Relaxed structures: Ge

Hydrostatic pressure was applied to Ge. The atoms and the lattice relaxed at each pressure.

Ge (Fd-3m), relaxed in vdW-DF-cx (VASP):
{"group": "Fd-3m", "origin": 2, "cell": {"a": 5.68}, "sites": [["Ge", "8a", 0.125, 0.125, 0.125]]}

Ge (Fd-3m), relaxed in MS1 (VASP):
{"group": "Fd-3m", "origin": 2, "cell": {"a": 5.677}, "sites": [["Ge", "8a", 0.125, 0.125, 0.125]]}

Ge (Fd-3m), at 1 GPa, relaxed in r2SCAN (our DFT code):
{"group": "Fd-3m", "origin": 2, "cell": {"a": 5.649}, "sites": [["Ge", "8a", 0.125, 0.125, 0.125]]}

Ge (Fd-3m), at 1 GPa, relaxed in vdW-DF-cx (VASP):
{"group": "Fd-3m", "origin": 2, "cell": {"a": 5.652}, "sites": [["Ge", "8a", 0.125, 0.125, 0.125]]}

Ge (Fd-3m), at 1 GPa, relaxed in MS1 (VASP):
{"group": "Fd-3m", "origin": 2, "cell": {"a": 5.653}, "sites": [["Ge", "8a", 0.125, 0.125, 0.125]]}

Ge (Fd-3m), at 1 GPa, relaxed in r2SCAN+D3(BJ) (GPAW):
{"group": "Fd-3m", "origin": 2, "cell": {"a": 5.631}, "sites": [["Ge", "8a", 0.125, 0.125, 0.125]]}

Ge (Fd-3m), at 1 GPa, relaxed in LDA (CP2K):
{"group": "Fd-3m", "origin": 2, "cell": {"a": 5.567}, "sites": [["Ge", "8a", 0.125, 0.125, 0.125]]}

Ge (Fd-3m), at 2 GPa, relaxed in r2SCAN (our DFT code):
{"group": "Fd-3m", "origin": 2, "cell": {"a": 5.625}, "sites": [["Ge", "8a", 0.125, 0.125, 0.125]]}

Ge (Fd-3m), at 2 GPa, relaxed in vdW-DF-cx (VASP):
{"group": "Fd-3m", "origin": 2, "cell": {"a": 5.626}, "sites": [["Ge", "8a", 0.125, 0.125, 0.125]]}

Ge (Fd-3m), at 2 GPa, relaxed in MS1 (VASP):
{"group": "Fd-3m", "origin": 2, "cell": {"a": 5.629}, "sites": [["Ge", "8a", 0.125, 0.125, 0.125]]}

Ge (Fd-3m), at 2 GPa, relaxed in r2SCAN+D3(BJ) (GPAW):
{"group": "Fd-3m", "origin": 2, "cell": {"a": 5.608}, "sites": [["Ge", "8a", 0.125, 0.125, 0.125]]}

Ge (Fd-3m), at 2 GPa, relaxed in LDA (CP2K):
{"group": "Fd-3m", "origin": 2, "cell": {"a": 5.544}, "sites": [["Ge", "8a", 0.125, 0.125, 0.125]]}

Ge (Fd-3m), at 3 GPa, relaxed in r2SCAN (our DFT code):
{"group": "Fd-3m", "origin": 2, "cell": {"a": 5.603}, "sites": [["Ge", "8a", 0.125, 0.125, 0.125]]}

Ge (Fd-3m), at 3 GPa, relaxed in vdW-DF-cx (VASP):
{"group": "Fd-3m", "origin": 2, "cell": {"a": 5.602}, "sites": [["Ge", "8a", 0.125, 0.125, 0.125]]}

Ge (Fd-3m), at 3 GPa, relaxed in MS1 (VASP):
{"group": "Fd-3m", "origin": 2, "cell": {"a": 5.606}, "sites": [["Ge", "8a", 0.125, 0.125, 0.125]]}

Ge (Fd-3m), at 3 GPa, relaxed in r2SCAN+D3(BJ) (GPAW):
{"group": "Fd-3m", "origin": 2, "cell": {"a": 5.586}, "sites": [["Ge", "8a", 0.125, 0.125, 0.125]]}

Ge (Fd-3m), at 3 GPa, relaxed in LDA (CP2K):
{"group": "Fd-3m", "origin": 2, "cell": {"a": 5.521}, "sites": [["Ge", "8a", 0.125, 0.125, 0.125]]}
